Relaxed structures: SrCaO2

In SrCaO2, a fraction x of the Ca atoms was replaced by Mg. Every composition used one cell of 8 atoms with 2 of these sites, and the atoms and the lattice relaxed.

SrCaO2 (I41/amd), relaxed in SG4 (VASP):
{"group": "I4_1/amd", "origin": 2, "cell": {"a": 4.984, "c": 9.891}, "sites": [["Ca", "4a", 0, 0.25, 0.875], ["O", "8e", 0, 0.25, 0.1152], ["Sr", "4b", 0, 0.25, 0.375]]}

SrCaO2 (I41/amd), relaxed in r2SCAN+D3(BJ) (our DFT code):
{"group": "I4_1/amd", "origin": 2, "cell": {"a": 4.978, "c": 9.887}, "sites": [["Ca", "4a", 0, 0.25, 0.875], ["O", "8e", 0, 0.25, 0.1149], ["Sr", "4b", 0, 0.25, 0.375]]}

SrCaO2 (I41/amd), relaxed in PBEsol+D3(BJ) (SIESTA):
{"group": "I4_1/amd", "origin": 2, "cell": {"a": 4.933, "c": 9.796}, "sites": [["Ca", "4a", 0, 0.25, 0.875], ["O", "8e", 0, 0.25, 0.1151], ["Sr", "4b", 0, 0.25, 0.375]]}

Sr2CaMgO4 (I-4m2), unstable to distortion according to a learned potential, relaxed in PBEsol (our DFT code):
{"group": "I-4m2", "cell": {"a": 4.906, "c": 9.52}, "sites": [["Ca", "2c", 0, 0.5, 0.25], ["Mg", "2a", 0, 0, 0], ["O", "4e", 0, 0, 0.2219], ["O", "4f", 0, 0.5, 0.0094], ["Sr", "2b", 0, 0, 0.5], ["Sr", "2d", 0, 0.5, 0.75]]}

Sr2CaMgO4 (I-4m2), unstable to distortion according to a learned potential, relaxed in SG4 (VASP):
{"group": "I-4m2", "cell": {"a": 4.92, "c": 9.538}, "sites": [["Ca", "2c", 0, 0.5, 0.25], ["Mg", "2a", 0, 0, 0], ["O", "4e", 0, 0, 0.221], ["O", "4f", 0, 0.5, 0.0095], ["Sr", "2b", 0, 0, 0.5], ["Sr", "2d", 0, 0.5, 0.75]]}

Sr2CaMgO4 (I-4m2), unstable to distortion according to a learned potential, relaxed in r2SCAN+D3(BJ) (our DFT code):
{"group": "I-4m2", "cell": {"a": 4.91, "c": 9.53}, "sites": [["Ca", "2c", 0, 0.5, 0.25], ["Mg", "2a", 0, 0, 0], ["O", "4e", 0, 0, 0.2201], ["O", "4f", 0, 0.5, 0.0095], ["Sr", "2b", 0, 0, 0.5], ["Sr", "2d", 0, 0.5, 0.75]]}

Sr2CaMgO4 (I-4m2), unstable to distortion according to a learned potential, relaxed in PBEsol+D3(BJ) (SIESTA):
{"group": "I-4m2", "cell": {"a": 4.872, "c": 9.487}, "sites": [["Ca", "2c", 0, 0.5, 0.25], ["Mg", "2a", 0, 0, 0], ["O", "4e", 0, 0, 0.223], ["O", "4f", 0, 0.5, 0.0096], ["Sr", "2b", 0, 0, 0.5], ["Sr", "2d", 0, 0.5, 0.75]]}

SrMgO2 (I41/amd), unstable to distortion according to a learned potential, relaxed in SG4 (VASP):
{"group": "I4_1/amd", "origin": 2, "cell": {"a": 4.864, "c": 9.102}, "sites": [["Mg", "4a", 0, 0.25, 0.875], ["O", "8e", 0, 0.25, 0.0978], ["Sr", "4b", 0, 0.25, 0.375]]}

SrMgO2 (I41/amd), unstable to distortion according to a learned potential, relaxed in r2SCAN+D3(BJ) (our DFT code):
{"group": "I4_1/amd", "origin": 2, "cell": {"a": 4.85, "c": 9.089}, "sites": [["Mg", "4a", 0, 0.25, 0.875], ["O", "8e", 0, 0.25, 0.0973], ["Sr", "4b", 0, 0.25, 0.375]]}

SrMgO2 (I41/amd), unstable to distortion according to a learned potential, relaxed in PBEsol+D3(BJ) (SIESTA):
{"group": "I4_1/amd", "origin": 2, "cell": {"a": 4.813, "c": 9.096}, "sites": [["Mg", "4a", 0, 0.25, 0.875], ["O", "8e", 0, 0.25, 0.0992], ["Sr", "4b", 0, 0.25, 0.375]]}
